InFeMo2O8 (P1)

The starting structure is that of CuInW2O8 (C2/c), with Cu replaced by Fe, and W replaced by Mo.

Method
VASP relaxed the atoms and the lattice in PBE+U, with PBE PAW potentials (O, Fe_pv, Mo_pv, In_d), a 520 eV cutoff, Gaussian smearing of 0.05 eV, U = 5.3 eV on Fe d, U = 4.38 eV on Mo d and 3×3×5 k-points along the computed cell's own vectors. r2SCAN was run once at that geometry, with no U, from the same starting spins. The spins are collinear and spin–orbit coupling is left out, so no moment has an orbital part. An atom's moment is the part within a sphere round it, so the atoms' moments needn't add up to the cell's. In a test, such moments on V to Ni lay typically 0.2 to 0.4 μB from measured ordered moments. In a test, a search of spin orders like the one below ended with antiparallel spins for three in four known antiferromagnets, and with parallel ones for seven in eight ferromagnets.

Computing times, on virtual CPUs of a shared server
Method | k-points | Work | Runs | Total CPU time
PBE+U (VASP) | 3×3×5 | 1 cell of 24 atoms, relaxed | 19 | 69 h
r2SCAN (VASP) | 3×3×5 | 1 cell of 24 atoms, fixed geometry | 1 | 3.9 h
A total includes any relaxation, mostly from another method's geometry, and further runs for band edges, spin states, other properties or references, whose cells and meshes can differ.

The PBE+U formation energy is against the pure elements, each relaxed by the same method but with no U on Fe or Mo. It includes the fitted corrections of Wang et al. (2021) that the Materials Project uses: −0.687 eV for each O, −2.256 eV for each Fe and −3.202 eV for each Mo. In a test on known compounds, such values lay typically 0.05 eV per atom from measured enthalpies, and over 0.18 in one case of ten. It doesn't show whether the crystal is stable against other compounds.

Structure
The crystal is triclinic (P1). Its 24-atom cell in extended XYZ format, in Å:
24
Lattice="4.8505 -5.807 -0.0216 4.8069 5.7712 0.0568 -0.1774 0.0349 5.1497" pbc="T T T"
O 5.929 3.548 0.577
O 6.07 -0.597 2.923
O 3.234 -0.627 4.684
O 5.914 2.131 3.161
O 3.61 -2.126 2.023
O 5.953 -2.229 0.534
O 5.965 -3.659 3.172
O 1.398 0.567 0.275
O 6.2 0.605 0.332
O 8.067 -0.61 4.823
O 3.358 0.677 2.248
O 3.562 3.616 2.066
O 3.476 -3.637 4.59
O 1.238 -0.552 2.818
O 3.507 2.142 4.617
O 8.18 0.611 2.33
Fe 4.8 1.936 1.329
Fe 4.712 -1.891 3.902
Mo 7.062 0.979 3.95
Mo 2.403 -1.003 1.303
Mo 7.169 -1.01 1.393
Mo 2.374 0.976 3.861
In 4.858 -3.939 1.298
In 4.688 3.98 3.921

Spin moments in μB, in the same order of atoms:
PBE+U: 0.03 −0.01 0.02 0.00 −0.04 0.01 0.00 0.00 −0.01 0.01 0.00 −0.02 0.00 0.00 0.00 0.00 3.74 3.74 0.13 1.01 1.00 0.15 0.02 0.02
r2SCAN: 0.06 0.04 0.05 0.05 0.02 0.05 0.04 0.01 0.04 0.02 0.03 0.03 0.04 0.01 0.04 0.01 3.73 3.73 −0.19 0.15 0.08 −0.14 −0.01 0.01

Results
Property | Method and value
Net spin moment of the 24-atom cell | PBE+U gives 10.00 μB, r2SCAN gives 8.09 μB
Formation energy | PBE+U gives −1.945 eV/atom
Volume | PBE+U gives 12.00 Å³ per atom

In PBE+U the state given has parallel spins, and a gap at the computed k-points. Its spins started with sizes of 5 μB on Fe and 1 μB on Mo. The crystal was first relaxed from a start with parallel spins, and two other patterns of signs were then tried at that geometry. The first state was taken further. The nearest other had antiparallel spins that don't cancel, with a net moment of 6.00 μB for this cell, and lay 7 meV per atom of Fe or Mo above it. So small a difference leaves the true order open. While the symmetry was kept, the lowest of these states had partly filled d levels and no gap. So it was relaxed again with no symmetry, which lets the d orbitals fill otherwise. That lowered it by 18 meV per atom, and gave the structure and values here. The orders weren't compared again. Any distortions of under 0.02 Å were then averaged out. The crystal started in the space group C2/c and ended in P1. That change may belong to this one state at 0 K, and need not be seen in a sample. r2SCAN reached another spin state than PBE+U did.